Relaxed structures: ZrTi2SnS8

Shear strain was applied to ZrTi2SnS8 between [010] and [001]. The strain is the decrease of the right angle between them, in hundredths of a radian. Indices refer to the conventional cell of the ordered crystal (C2/m). On the hexagonal axes of the simpler crystal in which Ti and Zr aren't told apart, [010] is of the type <11-20>. Only the atoms relaxed in the strained cells.

ZrTi2SnS8 (C2/m), relaxed in r2SCAN (VASP):
{"group": "C2/m", "cell": {"a": 12.528, "b": 7.008, "c": 7.389, "beta": 125.83}, "sites": [["S", "4i", 0.2482, 0, 0.7298], ["S", "4i", 0.2486, 0, 0.2668], ["S", "8j", 0.0085, 0.2457, 0.2585], ["Sn", "2b", 0, 0.5, 0], ["Ti", "4f", 0.25, 0.25, 0.5], ["Zr", "2d", 0, 0.5, 0.5]]}

ZrTi2SnS8 (C2/m), relaxed in PBEsol (VASP):
{"group": "C2/m", "cell": {"a": 12.301, "b": 6.846, "c": 7.34, "beta": 125.42}, "sites": [["S", "4i", 0.2449, 0, 0.7288], ["S", "4i", 0.2471, 0, 0.2627], ["S", "8j", 0.0078, 0.2393, 0.2604], ["Sn", "2b", 0, 0.5, 0], ["Ti", "4f", 0.25, 0.25, 0.5], ["Zr", "2d", 0, 0.5, 0.5]]}

ZrTi2SnS8 (C2/m), relaxed in LDA (CP2K):
{"group": "C2/m", "cell": {"a": 12.114, "b": 6.758, "c": 7.241, "beta": 125.34}, "sites": [["S", "4i", 0.2436, 0, 0.7299], ["S", "4i", 0.2458, 0, 0.2593], ["S", "8j", 0.0065, 0.2363, 0.2598], ["Sn", "2b", 0, 0.5, 0], ["Ti", "4f", 0.25, 0.25, 0.5], ["Zr", "2d", 0, 0.5, 0.5]]}

ZrTi2SnS8 (C2/m), +1.5% shear strain between [010] and [001], relaxed in r2SCAN (VASP):
{"group": "P-1", "cell": {"a": 7.008, "b": 7.15, "c": 7.179, "alpha": 90.28, "beta": 118.7, "gamma": 118.84}, "sites": [["S", "2i", 0.0021, 0.239, 0.2563], ["S", "2i", 0.0212, 0.7696, 0.2668], ["S", "2i", 0.4788, 0.2333, 0.7298], ["S", "2i", 0.4982, 0.2439, 0.2607], ["Sn", "1d", 0.5, 0, 0], ["Ti", "1b", 0, 0, 0.5], ["Ti", "1f", 0.5, 0, 0.5], ["Zr", "1g", 0, 0.5, 0.5]]}

ZrTi2SnS8 (C2/m), +1.5% shear strain between [010] and [001], relaxed in PBEsol (VASP):
{"group": "P-1", "cell": {"a": 6.846, "b": 7.013, "c": 7.121, "alpha": 90.36, "beta": 118.22, "gamma": 118.72}, "sites": [["S", "2i", 0.0112, 0.2423, 0.2581], ["S", "2i", 0.0188, 0.7685, 0.2627], ["S", "2i", 0.4809, 0.239, 0.7288], ["S", "2i", 0.4946, 0.2475, 0.2628], ["Sn", "1d", 0.5, 0, 0], ["Ti", "1b", 0, 0, 0.5], ["Ti", "1f", 0.5, 0, 0.5], ["Zr", "1g", 0, 0.5, 0.5]]}

ZrTi2SnS8 (C2/m), +1.5% shear strain between [010] and [001], relaxed in LDA (CP2K):
{"group": "P-1", "cell": {"a": 6.758, "b": 6.91, "c": 7.03, "alpha": 90.32, "beta": 118.21, "gamma": 118.77}, "sites": [["S", "2i", 0.0148, 0.2442, 0.2574], ["S", "2i", 0.0167, 0.7676, 0.2593], ["S", "2i", 0.4833, 0.2427, 0.7299], ["S", "2i", 0.4923, 0.2494, 0.2622], ["Sn", "1d", 0.5, 0, 0], ["Ti", "1b", 0, 0, 0.5], ["Ti", "1f", 0.5, 0, 0.5], ["Zr", "1g", 0, 0.5, 0.5]]}

ZrTi2SnS8 (C2/m), +3% shear strain between [010] and [001], relaxed in r2SCAN (VASP):
{"group": "P-1", "cell": {"a": 7.008, "b": 7.124, "c": 7.151, "alpha": 90.72, "beta": 118.31, "gamma": 118.46}, "sites": [["S", "2i", 0.0001, 0.2365, 0.2541], ["S", "2i", 0.0241, 0.7695, 0.2668], ["S", "2i", 0.4761, 0.2334, 0.7298], ["S", "2i", 0.4994, 0.7537, 0.7371], ["Sn", "1d", 0.5, 0, 0], ["Ti", "1b", 0, 0, 0.5], ["Ti", "1f", 0.5, 0, 0.5], ["Zr", "1g", 0, 0.5, 0.5]]}

ZrTi2SnS8 (C2/m), +3% shear strain between [010] and [001], relaxed in PBEsol (VASP):
{"group": "P-1", "cell": {"a": 6.847, "b": 6.987, "c": 7.094, "alpha": 90.8, "beta": 117.82, "gamma": 118.34}, "sites": [["S", "2i", 0.0089, 0.2397, 0.2558], ["S", "2i", 0.022, 0.7684, 0.2627], ["S", "2i", 0.478, 0.239, 0.7288], ["S", "2i", 0.4971, 0.25, 0.2651], ["Sn", "1d", 0.5, 0, 0], ["Ti", "1b", 0, 0, 0.5], ["Ti", "1f", 0.5, 0, 0.5], ["Zr", "1g", 0, 0.5, 0.5]]}

ZrTi2SnS8 (C2/m), +3% shear strain between [010] and [001], relaxed in LDA (CP2K):
{"group": "P-1", "cell": {"a": 6.759, "b": 6.885, "c": 7.004, "alpha": 90.75, "beta": 117.81, "gamma": 118.39}, "sites": [["S", "2i", 0.0125, 0.2416, 0.255], ["S", "2i", 0.0199, 0.7676, 0.2593], ["S", "2i", 0.4804, 0.2427, 0.73], ["S", "2i", 0.495, 0.252, 0.2646], ["Sn", "1d", 0.5, 0, 0], ["Ti", "1b", 0, 0, 0.5], ["Ti", "1f", 0.5, 0, 0.5], ["Zr", "1g", 0, 0.5, 0.5]]}

ZrTi2SnS8 (C2/m), +4.5% shear strain between [010] and [001], relaxed in r2SCAN (VASP):
{"group": "P-1", "cell": {"a": 7.009, "b": 7.098, "c": 7.124, "alpha": 91.15, "beta": 117.92, "gamma": 118.08}, "sites": [["S", "2i", 0.002, 0.766, 0.748], ["S", "2i", 0.0271, 0.7693, 0.2668], ["S", "2i", 0.4734, 0.2334, 0.7299], ["S", "2i", 0.497, 0.7513, 0.7349], ["Sn", "1d", 0.5, 0, 0], ["Ti", "1b", 0, 0, 0.5], ["Ti", "1f", 0.5, 0, 0.5], ["Zr", "1g", 0, 0.5, 0.5]]}

ZrTi2SnS8 (C2/m), +4.5% shear strain between [010] and [001], relaxed in PBEsol (VASP):
{"group": "P-1", "cell": {"a": 6.848, "b": 6.961, "c": 7.067, "alpha": 91.23, "beta": 117.42, "gamma": 117.96}, "sites": [["S", "2i", 0.0068, 0.2371, 0.2534], ["S", "2i", 0.0251, 0.7683, 0.2626], ["S", "2i", 0.475, 0.239, 0.7289], ["S", "2i", 0.4997, 0.2526, 0.2675], ["Sn", "1d", 0.5, 0, 0], ["Ti", "1b", 0, 0, 0.5], ["Ti", "1f", 0.5, 0, 0.5], ["Zr", "1g", 0, 0.5, 0.5]]}

ZrTi2SnS8 (C2/m), +4.5% shear strain between [010] and [001], relaxed in LDA (CP2K):
{"group": "P-1", "cell": {"a": 6.759, "b": 6.859, "c": 6.977, "alpha": 91.19, "beta": 117.41, "gamma": 118.01}, "sites": [["S", "2i", 0.0103, 0.239, 0.2526], ["S", "2i", 0.023, 0.7674, 0.2593], ["S", "2i", 0.4774, 0.2427, 0.7301], ["S", "2i", 0.4976, 0.2545, 0.2671], ["Sn", "1d", 0.5, 0, 0], ["Ti", "1b", 0, 0, 0.5], ["Ti", "1f", 0.5, 0, 0.5], ["Zr", "1g", 0, 0.5, 0.5]]}
